Relaxed structures: MgSn7O8

Shear strain was applied to MgSn7O8 between [100] and [001]. The strain is the decrease of the right angle between them, in hundredths of a radian. Indices refer to the conventional cell of the ordered crystal (I4mm). Only the atoms relaxed in the strained cells.

MgSn7O8 (I4mm), +1.8% shear strain between [100] and [001], relaxed in PBE+D3(BJ) (VASP):
{"group": "Cm", "cell": {"a": 37.648, "b": 3.856, "c": 3.856, "beta": 94.85}, "sites": [["Mg", "2a", 0.4516, 0, 0.6888], ["O", "2a", 0.0619, 0, 0.8231], ["O", "2a", 0.0619, 0.5, 0.3216], ["O", "2a", 0.1878, 0.5, 0.4407], ["O", "2a", 0.1878, 0, 0.9418], ["O", "2a", 0.3136, 0.5, 0.5601], ["O", "2a", 0.3136, 0, 0.0611], ["O", "2a", 0.439, 0, 0.1784], ["O", "2a", 0.4391, 0.5, 0.6775], ["Sn", "2a", 0.0323, 0.5, 0.7979], ["Sn", "2a", 0.094, 0, 0.3492], ["Sn", "2a", 0.1581, 0.5, 0.9157], ["Sn", "2a", 0.2198, 0, 0.4682], ["Sn", "2a", 0.284, 0.5, 0.0351], ["Sn", "2a", 0.3456, 0, 0.5875], ["Sn", "2a", 0.4098, 0.5, 0.1533]]}

MgSn7O8 (I4mm), +3.6% shear strain between [100] and [001], relaxed in PBE+D3(BJ) (VASP):
{"group": "Cm", "cell": {"a": 37.583, "b": 3.856, "c": 3.856, "beta": 93.82}, "sites": [["Mg", "2a", 0.4517, 0, 0.6719], ["O", "2a", 0.0618, 0, 0.8387], ["O", "2a", 0.0618, 0.5, 0.3355], ["O", "2a", 0.1878, 0.5, 0.446], ["O", "2a", 0.1878, 0, 0.9477], ["O", "2a", 0.3137, 0.5, 0.5544], ["O", "2a", 0.3137, 0, 0.0561], ["O", "2a", 0.4391, 0, 0.1635], ["O", "2a", 0.4392, 0.5, 0.6617], ["Sn", "2a", 0.0322, 0.5, 0.8175], ["Sn", "2a", 0.0939, 0, 0.359], ["Sn", "2a", 0.1581, 0.5, 0.9257], ["Sn", "2a", 0.2197, 0, 0.4687], ["Sn", "2a", 0.284, 0.5, 0.0341], ["Sn", "2a", 0.3456, 0, 0.577], ["Sn", "2a", 0.4098, 0.5, 0.1426]]}

MgSn7O8 (I4mm), +5.4% shear strain between [100] and [001], relaxed in PBE+D3(BJ) (VASP):
{"group": "Cm", "cell": {"a": 37.522, "b": 3.856, "c": 3.857, "beta": 92.8}, "sites": [["Mg", "2a", 0.2982, 0, 0.3411], ["O", "2a", 0.0622, 0.5, 0.0482], ["O", "2a", 0.0622, 0, 0.5508], ["O", "2a", 0.1883, 0, 0.6544], ["O", "2a", 0.1883, 0.5, 0.1497], ["O", "2a", 0.3106, 0.5, 0.3501], ["O", "2a", 0.3109, 0, 0.8475], ["O", "2a", 0.4363, 0, 0.9469], ["O", "2a", 0.4363, 0.5, 0.4495], ["Sn", "2a", 0.0303, 0.5, 0.5325], ["Sn", "2a", 0.0919, 0, 0.0665], ["Sn", "2a", 0.1562, 0.5, 0.6353], ["Sn", "2a", 0.2179, 0, 0.1669], ["Sn", "2a", 0.3401, 0.5, 0.8641], ["Sn", "2a", 0.4044, 0, 0.4315], ["Sn", "2a", 0.466, 0.5, 0.9651]]}
